Relaxed structures: MnCo3Pd

In MnCo3Pd, every Co atom was replaced by Ir or Pt. Each began in the structure of MnCo3Pd, and the atoms and the lattice relaxed within its symmetry.

MnPt3Pd (Imm2), spin-polarized, not the ground state, relaxed in HSE06 (doubtful):
{"group": "Imm2", "cell": {"a": 2.814, "b": 3.876, "c": 13.92}, "sites": [["Mn", "2a", 0, 0, 0.8007], ["Pd", "2a", 0, 0, 0.0005], ["Pt", "2a", 0, 0, 0.2014], ["Pt", "2a", 0, 0, 0.3987], ["Pt", "2a", 0, 0, 0.5986]]}

MnIr3Pd (Imm2), held on the lattice of MnCo3Pd, relaxed in PBEsol:
{"group": "Imm2", "cell": {"a": 2.527, "b": 3.465, "c": 12.823}, "sites": [["Ir", "2a", 0, 0, 0.205], ["Ir", "2a", 0, 0, 0.3936], ["Ir", "2a", 0, 0, 0.6031], ["Mn", "2a", 0, 0, 0.8009], ["Pd", "2a", 0, 0, 0.9974]]}

MnIr3Pd (Imm2), held on the lattice of MnCo3Pd, relaxed in HSE06 (doubtful: it relaxed to a cell whose proportions differ from the given one's by over 8%):
{"group": "Imm2", "cell": {"a": 2.79, "b": 3.511, "c": 13.729}, "sites": [["Ir", "2a", 0, 0, 0.2046], ["Ir", "2a", 0, 0, 0.3893], ["Ir", "2a", 0, 0, 0.6053], ["Mn", "2a", 0, 0, 0.8027], ["Pd", "2a", 0, 0, 0.9981]]}
